Relaxed structures: C8H8BrNO2

In C8H8BrNO2, every O atom was replaced by S, Se or Te. Each began in the structure of C8H8BrNO2, and the atoms and the lattice relaxed within its symmetry.

C8H8BrNO2 (P21), relaxed in rVV10:
{"group": "P2_1", "cell": {"a": 3.839, "b": 9.098, "c": 11.834, "beta": 97.56}, "sites": [["Br", "2a", 0.4223, 0.5374, 0.9444], ["C", "2a", 0.0028, 0.2019, 0.8187], ["C", "2a", 0.0956, 0.4807, 0.2887], ["C", "2a", 0.2287, 0.3293, 0.292], ["C", "2a", 0.2544, 0.245, 0.3948], ["C", "2a", 0.3281, 0.2652, 0.1922], ["C", "2a", 0.3929, 0.1007, 0.3928], ["C", "2a", 0.4532, 0.1227, 0.1935], ["C", "2a", 0.491, 0.0402, 0.2945], ["H", "2a", 0.017, 0.3919, 0.4897], ["H", "2a", 0.0639, 0.7433, 0.1002], ["H", "2a", 0.1198, 0.2225, 0.5553], ["H", "2a", 0.1226, 0.7689, 0.2524], ["H", "2a", 0.2881, 0.2013, 0.8192], ["H", "2a", 0.3005, 0.329, 0.1139], ["H", "2a", 0.4012, 0.4294, 0.7033], ["H", "2a", 0.4279, 0.0373, 0.4715], ["N", "2a", 0.1645, 0.2986, 0.4953], ["O", "2a", 0.0374, 0.0412, 0.6332], ["O", "2a", 0.1319, 0.5525, 0.1903]]}

C8H8BrNS2 (P21), relaxed in r2SCAN+D3(BJ):
{"group": "P2_1", "cell": {"a": 3.912, "b": 9.587, "c": 12.778, "beta": 90.79}, "sites": [["Br", "2a", 0.4163, 0.5162, 0.9168], ["C", "2a", 0.0472, 0.1898, 0.8516], ["C", "2a", 0.194, 0.4736, 0.2749], ["C", "2a", 0.2655, 0.2559, 0.3877], ["C", "2a", 0.2792, 0.3268, 0.2894], ["C", "2a", 0.3118, 0.1096, 0.3882], ["C", "2a", 0.3689, 0.2487, 0.2003], ["C", "2a", 0.3946, 0.0361, 0.2997], ["C", "2a", 0.4308, 0.1083, 0.2057], ["H", "2a", 0.1434, 0.263, 0.5426], ["H", "2a", 0.1734, 0.2098, 0.9265], ["H", "2a", 0.1784, 0.4251, 0.4811], ["H", "2a", 0.1988, 0.7427, 0.1514], ["H", "2a", 0.2058, 0.2251, 0.7875], ["H", "2a", 0.2938, 0.0558, 0.4625], ["H", "2a", 0.4022, 0.3029, 0.127], ["H", "2a", 0.4356, 0.9245, 0.3041], ["N", "2a", 0.2059, 0.3205, 0.4796], ["S", "2a", 0.0016, 0.5049, 0.1539], ["S", "2a", 0.2627, 0.6, 0.362]]}
